Relaxed structures: Ca2PbBr6

Biaxial strain was applied to Ca2PbBr6 in the (001) plane. Positive strain is tensile. Indices refer to the conventional cell of the ordered crystal (C2/m). The atoms and the rest of the lattice relaxed, so that the only stress is the imposed one.

Ca2PbBr6 (C2/m), relaxed in HSE06+D3(BJ):
{"group": "C2/m", "cell": {"a": 17.33, "b": 4.266, "c": 7.893, "beta": 95.15}, "sites": [["Br", "4i", 0.0015, 0.5, 0.2684], ["Br", "4i", 0.1665, 0, 0.5868], ["Br", "4i", 0.1727, 0, 0.0928], ["Ca", "4i", 0.1675, 0.5, 0.339], ["Pb", "2a", 0, 0, 0]]}

Ca2PbBr6 (C2/m), -1.2% biaxial strain in the (001) plane, relaxed in r2SCAN+D3(BJ):
{"group": "C2/m", "cell": {"a": 17.396, "b": 4.237, "c": 8.137, "beta": 96.28}, "sites": [["Br", "4i", 0.0011, 0.5, 0.2651], ["Br", "4i", 0.1663, 0, 0.5818], ["Br", "4i", 0.1732, 0, 0.0972], ["Ca", "4i", 0.1675, 0.5, 0.3388], ["Pb", "2a", 0, 0, 0]]}

Ca2PbBr6 (C2/m), -1.2% biaxial strain in the (001) plane, relaxed in rVV10:
{"group": "C2/m", "cell": {"a": 17.331, "b": 4.259, "c": 8.121, "beta": 95.49}, "sites": [["Br", "4i", 0.0005, 0.5, 0.73], ["Br", "4i", 0.165, 0, 0.5851], ["Br", "4i", 0.1754, 0, 0.0955], ["Ca", "4i", 0.1673, 0.5, 0.3394], ["Pb", "2a", 0, 0, 0]]}

Ca2PbBr6 (C2/m), -1.2% biaxial strain in the (001) plane, relaxed in HSE06+D3(BJ):
{"group": "C2/m", "cell": {"a": 17.118, "b": 4.215, "c": 7.988, "beta": 95.14}, "sites": [["Br", "4i", 0.0002, 0.5, 0.7324], ["Br", "4i", 0.1653, 0, 0.586], ["Br", "4i", 0.1741, 0, 0.095], ["Ca", "4i", 0.1672, 0.5, 0.3397], ["Pb", "2a", 0, 0, 0]]}

Ca2PbBr6 (C2/m), +1.2% biaxial strain in the (001) plane, relaxed in r2SCAN+D3(BJ):
{"group": "C2/m", "cell": {"a": 17.819, "b": 4.34, "c": 7.964, "beta": 96.64}, "sites": [["Br", "4i", 0.0047, 0.5, 0.2663], ["Br", "4i", 0.1688, 0, 0.5826], ["Br", "4i", 0.1704, 0, 0.0932], ["Ca", "4i", 0.1681, 0.5, 0.3372], ["Pb", "2a", 0, 0, 0]]}

Ca2PbBr6 (C2/m), +1.2% biaxial strain in the (001) plane, relaxed in rVV10:
{"group": "C2/m", "cell": {"a": 17.752, "b": 4.363, "c": 7.936, "beta": 95.64}, "sites": [["Br", "4i", 0.0031, 0.5, 0.2715], ["Br", "4i", 0.1673, 0, 0.5861], ["Br", "4i", 0.1726, 0, 0.0908], ["Ca", "4i", 0.1681, 0.5, 0.3376], ["Pb", "2a", 0, 0, 0]]}

Ca2PbBr6 (C2/m), +1.2% biaxial strain in the (001) plane, relaxed in HSE06+D3(BJ):
{"group": "C2/m", "cell": {"a": 17.534, "b": 4.317, "c": 7.821, "beta": 95.36}, "sites": [["Br", "4i", 0.0032, 0.5, 0.2686], ["Br", "4i", 0.1676, 0, 0.5864], ["Br", "4i", 0.1715, 0, 0.091], ["Ca", "4i", 0.1679, 0.5, 0.3379], ["Pb", "2a", 0, 0, 0]]}

Ca2PbBr6 (C2/m), +2.4% biaxial strain in the (001) plane, relaxed in r2SCAN+D3(BJ):
{"group": "C2/m", "cell": {"a": 18.03, "b": 4.392, "c": 7.904, "beta": 97.09}, "sites": [["Br", "4i", 0.0065, 0.5, 0.2662], ["Br", "4i", 0.1691, 0, 0.0915], ["Br", "4i", 0.17, 0, 0.5819], ["Ca", "4i", 0.1685, 0.5, 0.336], ["Pb", "2a", 0, 0, 0]]}

Ca2PbBr6 (C2/m), +2.4% biaxial strain in the (001) plane, relaxed in rVV10:
{"group": "C2/m", "cell": {"a": 17.96, "b": 4.415, "c": 7.87, "beta": 96.0}, "sites": [["Br", "4i", 0.0051, 0.5, 0.2714], ["Br", "4i", 0.1684, 0, 0.585], ["Br", "4i", 0.1714, 0, 0.0886], ["Ca", "4i", 0.1687, 0.5, 0.3359], ["Pb", "2a", 0, 0, 0]]}

Ca2PbBr6 (C2/m), +2.4% biaxial strain in the (001) plane, relaxed in HSE06+D3(BJ):
{"group": "C2/m", "cell": {"a": 17.74, "b": 4.368, "c": 7.761, "beta": 95.75}, "sites": [["Br", "4i", 0.005, 0.5, 0.2683], ["Br", "4i", 0.1687, 0, 0.5855], ["Br", "4i", 0.1703, 0, 0.0892], ["Ca", "4i", 0.1684, 0.5, 0.3365], ["Pb", "2a", 0, 0, 0]]}

Ca2PbBr6 (C2/m), +2.4% biaxial strain in the (001) plane, other dimensions held, relaxed in r2SCAN+D3(BJ):
{"group": "C2/m", "cell": {"a": 18.03, "b": 4.392, "c": 8.041, "beta": 96.48}, "sites": [["Br", "4i", 0.0062, 0.5, 0.2632], ["Br", "4i", 0.169, 0, 0.0954], ["Br", "4i", 0.1701, 0, 0.5796], ["Ca", "4i", 0.1683, 0.5, 0.3369], ["Pb", "2a", 0, 0, 0]]}

Ca2PbBr6 (C2/m), +2.4% biaxial strain in the (001) plane, other dimensions held, relaxed in rVV10:
{"group": "C2/m", "cell": {"a": 17.962, "b": 4.415, "c": 8.018, "beta": 95.58}, "sites": [["Br", "4i", 0.0046, 0.5, 0.2685], ["Br", "4i", 0.1685, 0, 0.5828], ["Br", "4i", 0.1713, 0, 0.0929], ["Ca", "4i", 0.1683, 0.5, 0.3371], ["Pb", "2a", 0, 0, 0]]}

Ca2PbBr6 (C2/m), +2.4% biaxial strain in the (001) plane, other dimensions held, relaxed in HSE06+D3(BJ):
{"group": "C2/m", "cell": {"a": 17.742, "b": 4.368, "c": 7.897, "beta": 95.28}, "sites": [["Br", "4i", 0.0047, 0.5, 0.2657], ["Br", "4i", 0.1688, 0, 0.5833], ["Br", "4i", 0.1701, 0, 0.0928], ["Ca", "4i", 0.1682, 0.5, 0.3373], ["Pb", "2a", 0, 0, 0]]}
